Relaxed structures: Nb2VN3

In Nb2VN3, every Nb atom was replaced by Ta or W. Each began in the structure of Nb2VN3, and the atoms and the lattice relaxed within its symmetry.

Ta2VN3 (Immm), spin-polarized, unstable to distortion according to a learned potential, relaxed in PBEsol (VASP):
{"group": "Immm", "cell": {"a": 3.042, "b": 4.305, "c": 9.095}, "sites": [["N", "2a", 0, 0, 0], ["N", "4i", 0, 0, 0.3406], ["Ta", "4j", 0, 0.5, 0.3337], ["V", "2d", 0, 0.5, 0]]}

W2VN3 (Immm), held on the lattice of Nb2VN3, spin-polarized, relaxed in PBEsol (VASP):
{"group": "Immm", "cell": {"a": 3.031, "b": 4.307, "c": 9.096}, "sites": [["N", "2a", 0, 0, 0], ["N", "4i", 0, 0, 0.3494], ["V", "2d", 0, 0.5, 0], ["W", "4j", 0, 0.5, 0.3187]]}
